Crystal record: Y4IrCuZn2 (R-3m)

Y4IrCuZn2 was built from Lu4IrCuZn2 (R-3m; itself made from Sc2PtZn by substitution) by replacing Lu by Y.

r2SCAN: meta-GGA DFT (our DFT code), gave the structure
PBEsol: plane-wave DFT (our DFT code), relaxed for itself
PET-MAD-S 1.6: machine-learned potential, relaxed for itself
optB88-vdW: plane-wave DFT (VASP), at the r2SCAN geometry

Computing times, on virtual CPUs of a shared Intel Xeon (Granite Rapids) server
Method | k-points | One run
r2SCAN (our DFT code) | 8×8×8 | 1.8 min on 2 CPUs
r2SCAN (VASP) | 8×8×8 | not given
PBEsol (our DFT code) | 8×8×8 | 1.8 min on 1 CPU
optB88-vdW (VASP) | 8×8×8 | not given
r2SCAN+SOC (our DFT code) | 8×8×8 | 7.2 min on 2 CPUs
PET-MAD-S 1.6 | n/a | under 1 s on 1 CPU
One run is the wall time to compute the 8-atom cell from scratch, at fixed geometry with those k-points, plus any analysis of its bands, orbitals and charges, which differs between methods.

The density of states is a broadened average over interpolated bands, and can be 20% or more from the value at the Fermi level itself.

{"space_group": "R-3m (No. 166, hexagonal axes)", "abc_angstrom": [4.939, 4.939, 24.249], "angles": [90, 90, 120], "sites": [["Cu", "3b", 0, 0, 0.5], ["Zn", "6c", 0, 0, 0.2471], ["Y", "6c", 0, 0, 0.3727], ["Y", "6c", 0, 0, 0.1225], ["Ir", "3a", 0, 0, 0]]}

At 0 K, PBEsol finds no imaginary vibration at the zone centre.

Property | r2SCAN | PBEsol | PET-MAD-S 1.6 | optB88-vdW
Formation energy (eV/atom) | −0.512 | −0.453 | −0.523 | n/a
Volume per atom (Å³) | 21.35 | 20.66 | 21.28 | n/a
Bulk modulus (GPa) | n/a | n/a | 74 | n/a
Density of states at E_F (states/eV per atom) | 0.49 | 0.55 | n/a | 0.57
Highest phonon at Γ (cm⁻¹) | n/a | 174 | 176 | n/a

It has no band gap in r2SCAN.